Orthorhombic DyNi8As5 from first principles

The starting structure is that of EuCo8P5 (Pmmn), with Eu replaced by Dy, Co replaced by Ni, and P replaced by As.

Method
VASP relaxed the atoms and the lattice in PBE, with PBE PAW potentials (Ni_pv, As, Dy_3), a 520 eV cutoff, Gaussian smearing of 0.1 eV and 7×3×3 k-points along the computed cell's own vectors. The spins are collinear and spin–orbit coupling is left out, so no moment has an orbital part. An atom's moment is the part within a sphere round it, so the atoms' moments needn't add up to the cell's.

Computing times, on virtual CPUs of a shared Intel Xeon server
Method | k-points | Work | Runs | Total CPU time
PBE (VASP) | 7×3×3 | 1 cell of 28 atoms, relaxed | 7 | 12 h
A total includes any relaxation, mostly from another method's geometry, and further runs for band edges, spin states, other properties or references, whose cells and meshes can differ.

The 4f electrons of Dy are frozen in the core, as in Dy³⁺, so no computed moment includes theirs. By Hund's rules the free ion has 10 μB, from spin and orbit together, and a crystal's field can lower that. The PBE formation energy is against the pure elements, each relaxed by the same method, and has no fitted corrections. In a test on known compounds, such values lay typically 0.05 eV per atom from measured enthalpies, and over 0.18 in one case of ten. It doesn't show whether the crystal is stable against other compounds.

Structure
The crystal is orthorhombic, Pmmn (No. 59, origin choice 1), with a = 3.696 Å, b = 11.056 Å, c = 9.692 Å. These and the sites are of the conventional cell, and the computed one has 28 atoms.

Element | Site | Position | Spin moment in PBE, without the 4f electrons of Dy (μB)
Ni | 4e | 0, 0.1710, 0.4802 | 0.00
Ni | 2b | 1/2, 0, 0.4583 | 0.00
Ni | 4e | 0, 0.2391, 0.8837 | 0.00
Ni | 2a | 0, 0, 0.8542 | 0.00
Ni | 4e | 0, 0.3555, 0.3036 | 0.00
As | 4e | 0, 0.3175, 0.6682 | 0.00
As | 4e | 0, 0.3807, 0.0541 | 0.00
As | 2a | 0, 0, 0.6182 | 0.00
Dy | 2a | 0, 0, 0.1807 | 0.00

Results
Net spin moment of the 28-atom cell, without the 4f electrons of Dy: PBE gives 0.00 μB
Formation energy: PBE gives −0.381 eV/atom
Volume: PBE gives 14.15 Å³ per atom

In PBE the state given has no atom with a moment of 0.1 μB or more, and no gap or one of under 0.1 eV. Its spins started with sizes of 1.5 μB on Ni. The crystal was relaxed from a start with parallel spins. No antiparallel start was tried, and one might keep its moments. The relaxation kept the symmetry of the atoms and their starting spins. Any distortions of under 0.02 Å were then averaged out.